Relaxed structures: Al2B3N5

The amount of Ga in Al2B3N5 was varied, by putting it in place of one B atom (site 2 of 2) in cells of 50 and 20 atoms. In each cell the atoms and the lattice relaxed.

Al2B3N5 (Imm2), relaxed in HSE06:
{"group": "Imm2", "cell": {"a": 2.746, "b": 13.672, "c": 3.992}, "sites": [["Al", "4d", 0, 0.394, 0.004], ["B", "2a", 0, 0, 0.0097], ["B", "4d", 0, 0.2016, 0.9861], ["N", "2b", 0, 0.5, 0.7247], ["N", "4d", 0, 0.0997, 0.8035], ["N", "4d", 0, 0.2864, 0.7143]]}

Ga substituting for B (site 2 of 2) in Al2B3N5 (Imm2), 6.67% Ga, relaxed in HSE06:
50
Lattice="5.5511 0 4.0057 -4.1627 -6.9306 2.002 4.1627 -6.9306 -2.002" pbc="T T T"
B 4.142 -6.931 -1.969
N 2.776 -6.931 -1.096
Al 2.814 -8.431 -0.02
Al 2.814 -5.43 -0.02
N -1.379 -10.884 0.846
N -1.379 -2.977 0.846
N 1.388 -10.977 0.859
N 1.388 -2.884 0.859
N 1.394 -8.532 1.09
N 1.394 -5.329 1.09
N -1.375 -8.319 1.231
N 4.171 -8.309 1.225
N 6.925 -8.325 1.246
N 4.171 -5.553 1.225
N -1.375 -5.543 1.231
N 6.925 -5.536 1.246
B 1.39 -9.811 1.911
B 4.163 -9.733 1.939
B 4.163 -4.128 1.939
B 1.39 -4.05 1.911
Al 1.391 -12.427 2.03
Al 4.126 -12.358 2.048
B -1.376 -9.713 1.952
Ga 1.386 -6.931 2.045
B -1.376 -4.149 1.952
Al 4.126 -1.503 2.048
Al 1.391 -1.434 2.03
B -1.459 -6.931 2.067
B 4.232 -6.931 2.073
B 6.953 -6.931 2.069
N 0.002 -9.902 2.857
N 2.774 -9.904 2.855
N 5.547 -9.913 2.851
N -2.841 -6.931 2.886
N 5.609 -6.931 2.916
N 0.002 -3.959 2.857
N 2.774 -3.957 2.855
N 5.547 -3.948 2.851
N -0.236 -6.931 3.033
N 3.006 -6.931 3.033
N 5.539 -12.489 3.199
N 5.539 -1.372 3.199
B 5.55 -11.077 3.939
B 5.55 -2.784 3.939
B 2.768 -11.059 3.951
Al 5.527 -8.431 3.984
Al 5.527 -5.431 3.984
B 2.768 -2.802 3.951
Al 2.797 -8.432 4.052
Al 2.797 -5.43 4.052

Ga substituting for B (site 2 of 2) in Al2B3N5 (Imm2), 16.7% Ga, relaxed in HSE06:
20
Lattice="2.8289 0 -4.0011 -2.8327 0 -4.0036 1.4164 7.1063 2.0018" pbc="T T T"
B -0.003 0 -7.897
Al 1.417 1.57 -5.995
N -0.008 4.118 -5.157
N -0.004 1.664 -4.879
B 0.005 2.957 -4.089
Ga 0.005 0 -3.99
Al 2.834 5.536 -3.993
Al -0.006 5.568 -3.985
N 1.408 2.989 -3.156
N -1.414 3.068 -3.153
N -1.585 0 -2.963
N 1.589 0 -2.965
N 1.412 5.442 -2.877
N -1.416 5.696 -2.789
B 1.421 4.15 -2.087
B -1.427 4.246 -2.07
Al 1.411 1.539 -1.983
N 0.002 4.038 -1.151
N 0 1.41 -0.788
B -0.011 2.86 -0.068

Ga substituting for B (site 2 of 2) in Al2B3N5 (Imm2), 16.7% Ga, relaxed in PBEsol:
20
Lattice="2.8326 0 -4.0148 -2.8363 0 -4.0173 1.4182 7.1201 2.0086" pbc="T T T"
B -0.003 0 -7.929
N -0.008 4.123 -5.178
N -0.004 1.67 -4.892
B 0.005 2.964 -4.1
Ga 0.005 0 -4.005
Al -0.008 5.579 -3.999
N 1.41 2.998 -3.17
N -1.416 3.08 -3.167
N -1.59 0 -2.975
N 1.594 0 -2.978
N 1.414 5.451 -2.883
N -1.418 5.711 -2.793
B 1.424 4.156 -2.091
B -1.43 4.257 -2.076
Al 1.41 1.541 -1.99
Al -1.411 1.574 -2.002
N 0.002 4.04 -1.158
N 0 1.409 -0.784
B -0.011 2.864 -0.067
Al 0.007 5.546 0.007

Ga substituting for B (site 2 of 2) in Al2B3N5 (Imm2), 16.7% Ga, relaxed in r2SCAN:
20
Lattice="2.8407 0 -4.0108 -2.8449 0 -4.0137 1.4224 7.1212 2.0068" pbc="T T T"
B -0.004 0 -7.915
Al 1.422 1.569 -6.009
N -0.008 4.129 -5.165
N -0.004 1.664 -4.893
B 0.005 2.959 -4.103
Ga 0.004 0 -3.997
Al -0.005 5.582 -3.993
Al 2.845 5.552 -4.002
N 1.415 2.992 -3.158
N -1.42 3.069 -3.154
N -1.592 0 -2.972
N 1.595 0 -2.973
N 1.418 5.458 -2.887
N -1.423 5.706 -2.803
B 1.428 4.162 -2.096
B -1.434 4.255 -2.078
Al 1.417 1.54 -1.987
N 0.003 4.052 -1.147
N 0 1.415 -0.797
B -0.011 2.867 -0.071

Ga substituting for B (site 2 of 2) in Al2B3N5 (Imm2), 16.7% Ga, relaxed in HISS:
20
Lattice="2.8168 0 -3.9834 -2.8203 0 -3.9857 1.4101 7.074 1.9929" pbc="T T T"
B -0.003 0 -7.863
Al 1.41 1.561 -5.968
N -0.008 4.1 -5.133
N -0.004 1.651 -4.857
B 0.005 2.941 -4.07
Ga 0.005 0 -3.972
Al -0.004 5.544 -3.967
Al 2.82 5.513 -3.975
N 1.402 2.974 -3.14
N -1.408 3.051 -3.137
N -1.574 0 -2.952
N 1.578 0 -2.954
N 1.407 5.423 -2.865
N -1.41 5.669 -2.781
B 1.415 4.133 -2.077
B -1.42 4.227 -2.059
Al 1.406 1.53 -1.974
N 0.002 4.023 -1.145
N 0 1.405 -0.788
B -0.01 2.847 -0.067
